Relaxed structures: Pt3PdGeSi3

A uniaxial stress strained Pt3PdGeSi3 along [010]. Positive strain is tensile. Indices refer to the conventional cell of the ordered crystal (Pm). The atoms and the rest of the lattice relaxed, so that the only stress is the imposed one.

Pt3PdGeSi3 (Pm), relaxed in r2SCAN (VASP):
{"group": "Pm", "cell": {"a": 5.657, "b": 3.594, "c": 6.043, "beta": 90.12}, "sites": [["Ge", "1a", 0.1823, 0, 0.5828], ["Pd", "1b", 0.9987, 0.5, 0.8145], ["Pt", "1a", 0.5008, 0, 0.2987], ["Pt", "1a", 0.9935, 0, 0.1879], ["Pt", "1b", 0.5112, 0.5, 0.6999], ["Si", "1a", 0.6777, 0, 0.9198], ["Si", "1b", 0.318, 0.5, 0.0805], ["Si", "1b", 0.8178, 0.5, 0.4159]]}

Pt3PdGeSi3 (Pm), -1% uniaxial strain along [010], relaxed in r2SCAN (VASP):
{"group": "Pm", "cell": {"a": 5.674, "b": 3.559, "c": 6.067, "beta": 90.08}, "sites": [["Ge", "1a", 0.1822, 0, 0.5811], ["Pd", "1b", 0.9982, 0.5, 0.8144], ["Pt", "1a", 0.5012, 0, 0.2988], ["Pt", "1a", 0.9937, 0, 0.1878], ["Pt", "1b", 0.5113, 0.5, 0.7002], ["Si", "1a", 0.678, 0, 0.9214], ["Si", "1b", 0.3176, 0.5, 0.079], ["Si", "1b", 0.8179, 0.5, 0.4174]]}

Pt3PdGeSi3 (Pm), -1% uniaxial strain along [010], relaxed in PBEsol (VASP):
{"group": "Pm", "cell": {"a": 5.64, "b": 3.552, "c": 6.028, "beta": 90.06}, "sites": [["Ge", "1a", 0.1808, 0, 0.5831], ["Pd", "1b", 0.9941, 0.5, 0.8157], ["Pt", "1a", 0.5046, 0, 0.3011], ["Pt", "1a", 0.9979, 0, 0.1861], ["Pt", "1b", 0.5078, 0.5, 0.698], ["Si", "1a", 0.6782, 0, 0.9197], ["Si", "1b", 0.3178, 0.5, 0.08], ["Si", "1b", 0.8188, 0.5, 0.4163]]}

Pt3PdGeSi3 (Pm), +1% uniaxial strain along [010], relaxed in r2SCAN (VASP):
{"group": "Pm", "cell": {"a": 5.641, "b": 3.631, "c": 6.019, "beta": 90.15}, "sites": [["Ge", "1a", 0.1824, 0, 0.5847], ["Pd", "1b", 0.9992, 0.5, 0.8146], ["Pt", "1a", 0.5004, 0, 0.2986], ["Pt", "1a", 0.9932, 0, 0.1881], ["Pt", "1b", 0.5112, 0.5, 0.6996], ["Si", "1a", 0.6775, 0, 0.918], ["Si", "1b", 0.3184, 0.5, 0.0821], ["Si", "1b", 0.8177, 0.5, 0.4142]]}

Pt3PdGeSi3 (Pm), +1% uniaxial strain along [010], relaxed in PBEsol (VASP):
{"group": "Pm", "cell": {"a": 5.603, "b": 3.624, "c": 5.978, "beta": 90.12}, "sites": [["Ge", "1a", 0.1807, 0, 0.5872], ["Pd", "1b", 0.995, 0.5, 0.8161], ["Pt", "1a", 0.5039, 0, 0.3011], ["Pt", "1a", 0.9976, 0, 0.1862], ["Pt", "1b", 0.5077, 0.5, 0.6973], ["Si", "1a", 0.6777, 0, 0.916], ["Si", "1b", 0.3187, 0.5, 0.0834], ["Si", "1b", 0.8187, 0.5, 0.4127]]}

Pt3PdGeSi3 (Pm), +2% uniaxial strain along [010], relaxed in r2SCAN (VASP):
{"group": "Pm", "cell": {"a": 5.626, "b": 3.667, "c": 5.995, "beta": 90.18}, "sites": [["Ge", "1a", 0.1825, 0, 0.5867], ["Pd", "1b", 0.9996, 0.5, 0.8147], ["Pt", "1a", 0.5, 0, 0.2985], ["Pt", "1a", 0.993, 0, 0.1883], ["Pt", "1b", 0.5112, 0.5, 0.6994], ["Si", "1a", 0.6773, 0, 0.9163], ["Si", "1b", 0.3188, 0.5, 0.0836], ["Si", "1b", 0.8176, 0.5, 0.4126]]}

Pt3PdGeSi3 (Pm), +2% uniaxial strain along [010], relaxed in PBEsol (VASP):
{"group": "Pm", "cell": {"a": 5.584, "b": 3.66, "c": 5.953, "beta": 90.14}, "sites": [["Ge", "1a", 0.1806, 0, 0.5892], ["Pd", "1b", 0.9954, 0.5, 0.8162], ["Pt", "1a", 0.5037, 0, 0.3012], ["Pt", "1a", 0.9975, 0, 0.1863], ["Pt", "1b", 0.5076, 0.5, 0.697], ["Si", "1a", 0.6774, 0, 0.9141], ["Si", "1b", 0.3191, 0.5, 0.0851], ["Si", "1b", 0.8187, 0.5, 0.4109]]}

Pt3PdGeSi3 (Pm), +2% uniaxial strain along [010], other dimensions held, relaxed in r2SCAN (VASP):
{"group": "Pm", "cell": {"a": 5.656, "b": 3.667, "c": 6.043, "beta": 90.12}, "sites": [["Ge", "1a", 0.1836, 0, 0.5856], ["Pd", "1b", 0.0011, 0.5, 0.8146], ["Pt", "1a", 0.4986, 0, 0.2973], ["Pt", "1a", 0.9912, 0, 0.189], ["Pt", "1b", 0.5129, 0.5, 0.7004], ["Si", "1a", 0.6782, 0, 0.9172], ["Si", "1b", 0.3178, 0.5, 0.0829], ["Si", "1b", 0.8165, 0.5, 0.4132]]}

Pt3PdGeSi3 (Pm), +2% uniaxial strain along [010], other dimensions held, relaxed in PBEsol (VASP):
{"group": "Pm", "cell": {"a": 5.62, "b": 3.66, "c": 6.003, "beta": 90.09}, "sites": [["Ge", "1a", 0.182, 0, 0.588], ["Pd", "1b", 0.9967, 0.5, 0.816], ["Pt", "1a", 0.5024, 0, 0.2999], ["Pt", "1a", 0.9958, 0, 0.187], ["Pt", "1b", 0.5093, 0.5, 0.6981], ["Si", "1a", 0.6785, 0, 0.9151], ["Si", "1b", 0.3179, 0.5, 0.0843], ["Si", "1b", 0.8175, 0.5, 0.4116]]}
